Relaxed structures: CaCoNi2Ga4

Biaxial strain was applied to CaCoNi2Ga4 in the (10-10) plane. Positive strain is tensile. Indices refer to the conventional cell of the ordered crystal (R-3m). The atoms and the rest of the lattice relaxed, so that the only stress is the imposed one.

CaCoNi2Ga4 (R-3m), -1.5% biaxial strain in the (10-10) plane, relaxed in r2SCAN (VASP):
{"group": "C2/m", "cell": {"a": 7.018, "b": 3.942, "c": 9.208, "beta": 105.87}, "sites": [["Ca", "2a", 0, 0, 0], ["Co", "2d", 0, 0.5, 0.5], ["Ga", "4i", 0.0926, 0.5, 0.7779], ["Ga", "4i", 0.1337, 0, 0.4007], ["Ni", "4i", 0.2264, 0, 0.6815]]}

CaCoNi2Ga4 (R-3m), -1.5% biaxial strain in the (10-10) plane, relaxed in PBEsol (VASP):
{"group": "C2/m", "cell": {"a": 7.011, "b": 3.933, "c": 9.109, "beta": 106.14}, "sites": [["Ca", "2a", 0, 0, 0], ["Co", "2d", 0, 0.5, 0.5], ["Ga", "4i", 0.0939, 0.5, 0.7813], ["Ga", "4i", 0.1335, 0, 0.4002], ["Ni", "4i", 0.2276, 0, 0.6846]]}

CaCoNi2Ga4 (R-3m), -0.75% biaxial strain in the (10-10) plane, relaxed in r2SCAN (VASP):
{"group": "C2/m", "cell": {"a": 6.973, "b": 3.972, "c": 9.246, "beta": 105.12}, "sites": [["Ca", "2a", 0, 0, 0], ["Co", "2d", 0, 0.5, 0.5], ["Ga", "4i", 0.0921, 0.5, 0.7768], ["Ga", "4i", 0.1337, 0, 0.4009], ["Ni", "4i", 0.2261, 0, 0.6797]]}

CaCoNi2Ga4 (R-3m), -0.75% biaxial strain in the (10-10) plane, relaxed in PBEsol (VASP):
{"group": "C2/m", "cell": {"a": 6.961, "b": 3.963, "c": 9.143, "beta": 105.32}, "sites": [["Ca", "2a", 0, 0, 0], ["Co", "2d", 0, 0.5, 0.5], ["Ga", "4i", 0.0935, 0.5, 0.7801], ["Ga", "4i", 0.1335, 0, 0.4006], ["Ni", "4i", 0.2274, 0, 0.683]]}

CaCoNi2Ga4 (R-3m), +0.75% biaxial strain in the (10-10) plane, relaxed in r2SCAN (VASP):
{"group": "C2/m", "cell": {"a": 6.892, "b": 4.032, "c": 9.328, "beta": 103.72}, "sites": [["Ca", "2a", 0, 0, 0], ["Co", "2d", 0, 0.5, 0.5], ["Ga", "4i", 0.0913, 0.5, 0.7745], ["Ga", "4i", 0.134, 0, 0.4018], ["Ni", "4i", 0.2258, 0, 0.6768]]}

CaCoNi2Ga4 (R-3m), +0.75% biaxial strain in the (10-10) plane, relaxed in PBEsol (VASP):
{"group": "C2/m", "cell": {"a": 6.874, "b": 4.023, "c": 9.219, "beta": 103.8}, "sites": [["Ca", "2a", 0, 0, 0], ["Co", "2d", 0, 0.5, 0.5], ["Ga", "4i", 0.0923, 0.5, 0.7777], ["Ga", "4i", 0.1339, 0, 0.4014], ["Ni", "4i", 0.2268, 0, 0.68]]}
